Relaxed structures: Ta3N5

The amount of Sn in Ta3N5 was varied, by putting it in place of one Ta atom (site 2 of 2) in cells of 32 and 16 atoms. In each cell the atoms and the lattice relaxed.

Ta3N5 (Cmcm), relaxed in r2SCAN+SOC:
{"group": "Cmcm", "cell": {"a": 3.871, "b": 10.257, "c": 10.292}, "sites": [["N", "4c", 0, 0.2369, 0.25], ["N", "8f", 0, 0.047, 0.6188], ["N", "8f", 0, 0.3079, 0.5741], ["Ta", "4c", 0, 0.1967, 0.75], ["Ta", "8f", 0, 0.1333, 0.06]]}

Sn substituting for Ta (site 2 of 2) in Ta3N5 (Cmcm), 8.33% Sn, relaxed in r2SCAN:
32
Lattice="-1.9378 5.1628 0.023 5.8178 5.1645 0.0231 -3.878 -0.0472 -10.3228" pbc="T T T"
Ta -1.943 3.75 -9.676
Ta 0.006 8.898 -9.664
N -3.878 3.132 -9.555
N -1.937 8.3 -9.527
N -1.94 5.601 -9.065
N 1.946 5.595 -9.071
N -1.941 2.684 -7.749
Ta -1.946 7.142 -7.724
Ta 1.948 7.121 -7.705
N 0.002 7.834 -7.722
N -1.953 5.615 -6.362
N 1.949 5.581 -6.419
N -0.012 3.136 -5.956
N 1.952 8.314 -5.92
Ta -1.936 3.746 -5.764
Ta 1.938 3.715 -5.808
Ta -1.936 6.507 -4.531
N -1.892 2.01 -4.362
Sn 1.942 6.522 -4.442
N -0.046 7.161 -4.365
N 1.911 4.568 -3.927
N -1.912 4.658 -3.918
Ta 1.925 3.161 -2.571
N -0.001 2.432 -2.537
Ta -1.92 3.148 -2.548
N 1.944 7.637 -2.486
N -1.928 4.694 -1.202
N 1.929 4.7 -1.206
N 1.935 1.997 -0.716
N 3.884 7.167 -0.705
Ta 0.007 1.391 -0.614
Ta 1.934 6.562 -0.61

Sn substituting for Ta (site 2 of 2) in Ta3N5 (Cmcm), 8.33% Sn, relaxed in PBEsol:
32
Lattice="-1.94 5.1463 0.0255 5.8239 5.1478 0.0256 -3.8821 -0.0522 -10.2627" pbc="T T T"
Ta -1.944 3.732 -9.625
Ta 0.005 8.862 -9.611
N -3.881 3.123 -9.504
N -1.94 8.276 -9.477
N -1.944 5.58 -9
N 1.951 5.571 -9
N -1.941 2.688 -7.703
Ta -1.951 7.136 -7.676
Ta 1.953 7.117 -7.658
N 0.001 7.816 -7.676
N 1.954 5.556 -6.391
N -1.961 5.593 -6.335
N -0.014 3.126 -5.913
N 1.956 8.288 -5.878
Ta 1.94 3.686 -5.777
Ta -1.937 3.729 -5.722
Ta -1.94 6.488 -4.507
Sn 1.944 6.49 -4.413
N -1.894 1.997 -4.338
N -0.047 7.136 -4.341
N 1.903 4.543 -3.897
N -1.904 4.642 -3.882
N -0.002 2.407 -2.522
Ta -1.919 3.12 -2.529
Ta 1.925 3.127 -2.548
N 1.947 7.611 -2.464
N -1.929 4.68 -1.202
N 1.929 4.688 -1.211
N 1.937 1.988 -0.703
N 3.888 7.138 -0.687
Ta 0.006 1.39 -0.6
Ta 1.938 6.546 -0.596

Sn substituting for Ta (site 2 of 2) in Ta3N5 (Cmcm), 16.7% Sn, relaxed in r2SCAN:
16
Lattice="3.8771 0 0 1.9386 5.195 0.0465 0 0.0937 10.3751" pbc="T T T"
Ta 1.939 3.809 0.664
N 3.877 3.201 0.781
N 3.877 0.478 1.241
Ta 3.877 2.014 2.606
N 1.939 2.739 2.585
N 3.877 0.493 3.904
N 3.877 3.237 4.356
Ta 1.939 3.803 4.53
Sn 3.877 1.423 5.901
N 1.939 2.125 5.991
N 1.939 4.655 6.433
Ta 1.939 3.295 7.838
N 3.877 2.576 7.899
N 1.939 4.837 9.19
N 1.939 2.118 9.692
Ta 3.877 1.506 9.763

Sn substituting for Ta (site 2 of 2) in Ta3N5 (Cmcm), 16.7% Sn, relaxed in PBEsol:
16
Lattice="3.8796 0 0 1.9398 5.1858 0.054 0 0.1092 10.3176" pbc="T T T"
Ta 1.94 3.804 0.657
N 3.88 3.201 0.773
N 3.88 0.477 1.25
Ta 3.88 2.036 2.591
N 1.94 2.751 2.57
N 3.88 0.494 3.87
N 3.88 3.233 4.337
Ta 1.94 3.79 4.501
Sn 3.88 1.422 5.871
N 1.94 2.136 5.965
N 1.94 4.648 6.403
Ta 1.94 3.284 7.81
N 3.88 2.582 7.867
N 1.94 4.848 9.135
Ta 3.88 1.523 9.722
N 1.94 2.128 9.652

Sn substituting for Ta (site 2 of 2) in Ta3N5 (Cmcm), 16.7% Sn, relaxed in r2SCAN+SOC:
16
Lattice="3.8754 0 0 1.9377 5.1937 0.0468 0 0.0943 10.3706" pbc="T T T"
Ta 1.938 3.809 0.664
N 3.875 3.2 0.781
N 3.875 0.479 1.24
Ta 3.875 2.014 2.605
N 1.938 2.738 2.584
N 3.875 0.493 3.901
N 3.875 3.237 4.353
Ta 1.938 3.802 4.529
Sn 3.875 1.422 5.897
N 1.938 2.125 5.99
N 1.938 4.654 6.429
Ta 1.938 3.295 7.835
N 3.875 2.577 7.897
N 1.938 4.835 9.187
N 1.938 2.117 9.687
Ta 3.875 1.505 9.759
